Relaxed structures: Fe3Pt2Ni

Films of Fe3Pt2Ni were cut with (110) or (101) faces. Each has the bulk's composition, and bare surfaces. Indices refer to the conventional cell of the ordered crystal (P4/mmm). The in-plane lattice was held at the bulk's, and all atoms relaxed.

Fe3Pt2Ni (P4/mmm), spin-polarized, relaxed in r2SCAN:
{"group": "P4/mmm", "cell": {"a": 2.685, "c": 10.867}, "sites": [["Fe", "1b", 0, 0, 0.5], ["Fe", "2g", 0, 0, 0.1521], ["Ni", "1c", 0.5, 0.5, 0], ["Pt", "2h", 0.5, 0.5, 0.3251]]}

The (110) surface of Fe3Pt2Ni (P4/mmm), 11.2 Å film, spin-polarized, relaxed in r2SCAN:
36
Lattice="10.8714 0 0 0 3.8001 0 0 0 22.3256" pbc="T T F"
Pt 3.427 0 6.376
Pt 7.444 0 6.376
Fe 5.436 1.9 6.408
Fe 1.519 1.9 6.513
Fe 9.352 1.9 6.513
Ni 0 0 6.768
Fe 5.436 0 8.116
Pt 3.513 1.9 8.256
Pt 7.358 1.9 8.256
Fe 1.686 0 8.455
Fe 9.186 0 8.455
Ni 0 1.9 8.471
Fe 5.436 1.9 10.104
Pt 3.654 0 10.197
Pt 7.217 0 10.197
Ni 0 0 10.264
Fe 1.718 1.9 10.278
Fe 9.154 1.9 10.278
Fe 1.718 0 12.047
Fe 9.154 0 12.047
Ni 0 1.9 12.062
Pt 3.654 1.9 12.129
Pt 7.217 1.9 12.129
Fe 5.436 0 12.221
Ni 0 0 13.855
Fe 1.686 1.9 13.871
Fe 9.186 1.9 13.871
Pt 3.513 0 14.069
Pt 7.358 0 14.069
Fe 5.436 1.9 14.21
Ni 0 1.9 15.558
Fe 1.519 0 15.812
Fe 9.352 0 15.812
Fe 5.436 0 15.918
Pt 3.427 1.9 15.949
Pt 7.444 1.9 15.949

The (110) surface of Fe3Pt2Ni (P4/mmm), 11.2 Å film, spin-polarized, relaxed in PBEsol:
36
Lattice="10.8217 0 0 0 3.7393 0 0 0 22.3256" pbc="T T F"
Pt 3.455 0 6.439
Pt 7.367 0 6.439
Fe 5.411 1.87 6.497
Fe 1.557 1.87 6.645
Fe 9.265 1.87 6.645
Ni 0 0 6.801
Fe 5.411 0 8.226
Pt 3.543 1.87 8.312
Pt 7.279 1.87 8.312
Fe 1.678 0 8.44
Fe 9.144 0 8.44
Ni 0 1.87 8.516
Pt 3.587 0 10.217
Pt 7.235 0 10.217
Fe 5.411 1.87 10.19
Ni 0 0 10.273
Fe 1.691 1.87 10.259
Fe 9.13 1.87 10.259
Fe 1.691 0 12.066
Fe 5.411 0 12.136
Fe 9.13 0 12.066
Ni 0 1.87 12.053
Pt 3.587 1.87 12.108
Pt 7.235 1.87 12.108
Ni 0 0 13.81
Fe 1.678 1.87 13.886
Fe 9.144 1.87 13.886
Pt 3.543 0 14.014
Pt 7.279 0 14.014
Fe 5.411 1.87 14.1
Ni 0 1.87 15.525
Fe 1.557 0 15.681
Fe 9.265 0 15.681
Fe 5.411 0 15.829
Pt 3.455 1.87 15.887
Pt 7.367 1.87 15.887

The (101) surface of Fe3Pt2Ni (P4/mmm), 10.3 Å film, spin-polarized, relaxed in r2SCAN:
24
Lattice="11.1984 0 0 0 2.687 0 0 0 22.4747" pbc="T T F"
Pt 7.429 1.344 6.491
Fe 1.578 0 6.666
Ni 10.865 1.344 7.428
Fe 5.415 0 7.488
Pt 3.269 1.344 8.045
Fe 8.986 0 8.053
Fe 1.022 0 8.985
Pt 7.031 1.344 9.191
Fe 4.736 0 9.901
Ni 10.121 1.344 9.869
Pt 2.548 1.344 10.726
Fe 8.371 0 11.027
Fe 0.333 0 11.448
Pt 6.156 1.344 11.748
Fe 3.969 0 12.574
Ni 9.782 1.344 12.605
Pt 1.673 1.344 13.283
Fe 7.682 0 13.489
Fe 10.917 0 14.422
Pt 5.436 1.344 14.43
Fe 3.289 0 14.987
Ni 9.038 1.344 15.047
Fe 7.127 0 15.809
Pt 1.276 1.344 15.984

The (101) surface of Fe3Pt2Ni (P4/mmm), 10.3 Å film, spin-polarized, relaxed in PBEsol:
24
Lattice="11.14 0 0 0 2.6441 0 0 0 22.4747" pbc="T T F"
Pt 7.436 1.322 6.62
Fe 1.453 0 6.746
Fe 5.32 0 7.437
Ni 10.742 1.322 7.539
Pt 3.192 1.322 8.068
Fe 8.88 0 8.328
Fe 0.973 0 9.079
Pt 6.775 1.322 9.179
Fe 4.629 0 9.928
Ni 10.169 1.322 9.994
Pt 2.53 1.322 10.745
Fe 8.291 0 10.902
Fe 0.368 0 11.572
Pt 6.129 1.322 11.73
Fe 4.031 0 12.546
Ni 9.63 1.322 12.481
Pt 1.884 1.322 13.296
Fe 7.686 0 13.396
Fe 10.919 0 14.146
Pt 5.467 1.322 14.407
Ni 9.057 1.322 14.936
Fe 3.339 0 15.038
Fe 7.206 0 15.729
Pt 1.223 1.322 15.855
